Relaxed structures: SrLa2S2Se2

The amount of P in SrLa2S2Se2 was varied, by putting it in place of one S atom (site 1 of 2) in cells of 28 and 14 atoms. In each cell the atoms and the lattice relaxed.

SrLa2S2Se2 (Cc), relaxed in LAK (VASP):
{"group": "Cc", "cell": {"a": 9.073, "b": 13.016, "c": 7.849, "beta": 124.99}, "sites": [["La", "4a", 0.1927, 0.178, 0.881], ["La", "4a", 0.3072, 0.4382, 0.6195], ["S", "4a", 0.0591, 0.4323, 0.7475], ["S", "4a", 0.1168, 0.0009, 0.1087], ["Se", "4a", 0.0166, 0.2484, 0.399], ["Se", "4a", 0.3082, 0.3224, 0.2479], ["Sr", "4a", 0.3744, 0.1206, 0.4965]]}

SrLa2S2Se2 (Cc), relaxed in PBE+D3(BJ) (SIESTA):
{"group": "Cc", "cell": {"a": 8.895, "b": 12.674, "c": 7.687, "beta": 124.89}, "sites": [["La", "4a", 0.1914, 0.1815, 0.88], ["La", "4a", 0.3095, 0.4386, 0.6222], ["S", "4a", 0.0568, 0.4243, 0.7513], ["S", "4a", 0.1172, 0.0001, 0.0974], ["Se", "4a", 0.0234, 0.2488, 0.4027], ["Se", "4a", 0.3034, 0.3251, 0.2502], ["Sr", "4a", 0.3734, 0.1175, 0.4961]]}

P substituting for S (site 1 of 2) in SrLa2S2Se2 (Cc), 12.5% P, relaxed in PBEsol (VASP):
28
Lattice="-8.8937 0.0269 0.0049 0.0159 -6.2905 6.2607 -0.022 6.2382 6.2082" pbc="T T T"
S -6.05 -0.946 1.565
La -8.869 -0.747 2.351
S -2.817 -0.014 2.502
Sr -5.54 1.507 3.145
Se -7.298 -3.106 3.733
Se -2.867 3.093 3.69
La -4.443 -2.225 3.847
Se -1.569 -2.207 4.656
S -8.239 0.956 4.666
Se -6.061 4.084 4.686
La -2.138 0.728 5.432
La -6.646 -5.484 5.482
P -4.957 0.066 5.828
Sr -3.382 4.766 6.212
Sr -7.785 -1.481 6.3
Se -5.08 -3.121 6.795
Se -0.726 3.116 6.824
La -2.221 -3.994 6.992
La -6.789 2.274 6.987
Se -3.924 2.032 7.676
Se -8.231 -4.095 7.815
S -1.603 -1.015 7.796
La -4.438 -0.817 8.609
S -7.311 -0.011 8.815
Sr -1.122 1.421 9.376
La -0.013 -2.31 10.106
S -3.84 0.959 10.893
S -0.621 -0.049 11.88

P substituting for S (site 1 of 2) in SrLa2S2Se2 (Cc), 12.5% P, relaxed in PBE+D3(BJ) (SIESTA):
28
Lattice="-8.9569 0.0236 0.0006 0.0166 -6.3419 6.3097 -0.0167 6.2981 6.2657" pbc="T T T"
S -6.092 -0.936 1.573
La -8.928 -0.755 2.365
S -2.835 -0.015 2.504
Sr -5.578 1.514 3.17
Se -2.882 3.12 3.737
Se -7.345 -3.134 3.776
La -4.476 -2.243 3.876
Se -1.585 -2.238 4.693
S -8.299 0.95 4.704
Se -6.102 4.104 4.723
La -2.157 0.731 5.482
P -4.999 0.056 5.846
Sr -7.843 -1.488 6.35
Sr -3.398 4.82 6.263
Se -5.11 -3.147 6.865
Se -0.718 3.149 6.9
La -2.235 -4.028 7.05
La -6.827 2.287 7.045
Se -3.938 2.096 7.759
Se -8.292 -4.114 7.876
S -1.612 -1.003 7.861
La -4.464 -0.813 8.674
S -7.359 -0.009 8.871
Sr -1.125 1.435 9.456
La -0.01 -2.325 10.196
S -3.863 0.959 10.984
La -6.709 0.762 11.788
S -0.619 -0.04 11.966

P substituting for S (site 1 of 2) in SrLa2S2Se2 (Cc), 25% P, spin-polarized, relaxed in PBEsol (VASP):
14
Lattice="-4.5053 -0.0118 6.2481 4.5135 -6.27 0.0173 4.4386 6.2173 -0.0595" pbc="T T T"
Sr 5.57 -1.508 0.01
Se 3.751 3.126 0.515
La 6.601 2.248 0.708
Se 0.55 2.044 1.419
S 2.868 -1.009 1.554
La 0.013 -0.798 2.364
S 6.076 -0.065 2.52
Sr 3.362 1.434 3.122
Se 1.609 -3.155 3.719
La 4.47 -2.282 3.829
S 0.628 0.956 4.638
Se -1.607 -2.207 4.682
La -2.189 0.728 5.423
P 3.916 0.03 5.802

P substituting for S (site 1 of 2) in SrLa2S2Se2 (Cc), 25% P, spin-polarized, relaxed in LAK (VASP):
14
Lattice="-4.6496 -0.0131 6.4236 4.632 -6.5027 -0.0002 4.5749 6.4621 -0.0662" pbc="T T T"
Sr 5.693 -1.607 0
Se 3.913 3.254 0.548
La 6.788 2.275 0.702
Se 0.552 2.209 1.498
S 2.927 -0.925 1.613
La 0.03 -0.801 2.381
S 6.278 -0.068 2.516
Sr 3.456 1.541 3.192
Se 1.687 -3.27 3.833
La 4.572 -2.328 3.91
Se -1.734 -2.342 4.821
S 0.592 0.859 4.794
La -2.252 0.752 5.568
P 4.026 0.072 5.896

P substituting for S (site 1 of 2) in SrLa2S2Se2 (Cc), 25% P, spin-polarized, relaxed in PBE+D3(BJ) (SIESTA):
14
Lattice="-4.5318 -0.0049 6.3011 4.54 -6.3206 0.0104 4.474 6.2741 -0.0463" pbc="T T T"
Sr 5.608 -1.507 0.008
Se 3.788 3.155 0.542
La 6.657 2.266 0.727
Se 0.568 2.11 1.458
S 2.886 -0.994 1.565
La 0.017 -0.791 2.375
S 6.119 -0.057 2.53
Sr 3.386 1.448 3.157
Se 1.621 -3.177 3.762
La 4.502 -2.295 3.863
Se -1.618 -2.236 4.719
S 0.63 0.959 4.683
La -2.206 0.734 5.475
P 3.938 0.016 5.831
